Crystal record: MnFe3CoPd2Ni (C2/m)

MnFe3CoPd2Ni was modelled from Fe4CoPd2Ni (I4/mmm; itself made from CoFe by substitution) by replacing 25% of the Fe by Mn in an ordered pattern.

Our DFT code relaxed the cell in PBEsol, with our DFT code's soft PAW datasets, plane waves to 420 eV, Gaussian smearing of 0.1 eV. That geometry also served for the hybrid HSE06 (our DFT code). A copy was also relaxed with the machine-learned potential MACE-MPA-0.

Computing times, on virtual CPUs of a shared AMD EPYC server
Method | k-points | One run
PBEsol (our DFT code) | 10×10×10 | 2.1 min on 2 CPUs
r2SCAN (VASP) | 10×10×10 | not given
HISS (our DFT code) | 8×8×8 | 91 s on 16 CPUs
HSE06 (our DFT code) | 8×8×8 | 1.7 min on 16 CPUs
MACE-MPA-0 | n/a | under 1 s on 1 CPU
PBEsol+DMFT (w2dynamics) | 8×8×8 | not given
One run is the wall time to compute the 8-atom cell from scratch, at fixed geometry with those k-points, plus any analysis of its bands, orbitals and charges, which differs between methods. DMFT's k-points and times are for primitive cells, which can have fewer atoms, and one run covers its bands and all the iterations of its loop.

The formation energy's elemental references include antiferromagnetic fcc Mn. HSE06 tends to make a metal's bands too wide and its moments too large, so a GGA is often nearer to measurement. Bulk MnFe3CoPd2Ni was computed with parallel spins. At its relaxed geometry under PBEsol, the lower of two antiparallel starts ends about 40 meV per magnetic atom higher, and no other order was tried. A review of the runs doubts the formation energy from HISS (our DFT code) and HSE06 (our DFT code), as the run may have ended in a false, metastable or unconverged electronic or spin state.

The crystal is monoclinic (C2/m). Its primitive cell in extended XYZ format, in Å:
8
Lattice="2.6193 -2.6193 3.5881 -2.6206 2.6206 3.5898 -2.5936 -2.5949 -3.589" pbc="T T T"
Mn 1.31 -1.31 1.794
Fe -1.31 1.31 1.795
Fe -1.297 -1.297 -1.794
Fe -1.297 -1.297 1.794
Co -0.001 0.001 3.589
Ni 0 0 0
Pd 0.013 -2.607 0
Pd -2.607 0.013 0

Method | Formation energy (eV/atom) | Spin moment per atom (μB) | Volume per atom (Å³) | Bulk modulus (GPa)
PBEsol | 0.059 | 1.77 | 12.20 | 168
HSE06 | n/a | 2.10 | n/a | n/a
MACE-MPA-0 | 0.006 | n/a | 12.93 | 152

It has no band gap in PBEsol. It has none in HISS or HSE06 either. Dynamical mean-field theory (PBEsol+DMFT in w2dynamics; U = 7.3 eV and J = 0.88 eV on Co d; U = 6.6 eV and J = 0.82 eV on Fe d; U = 6 eV and J = 0.76 eV on Mn d; U = 8.5 eV and J = 0.93 eV on Ni d; U = 5.1 eV and J = 0.7 eV on Pd d) describes the paramagnet at 600 K. Such results depend on U and J. The paramagnet is a bad metal, in which d electrons of Mn and Fe scatter too strongly to form quasiparticles, so it has no mass enhancement. It has unscreened d moments of up to 3.4 μB.

At 0 K, MACE-MPA-0 finds no imaginary vibration in a supercell of 64 atoms. In PBEsol it is unstable against its elements.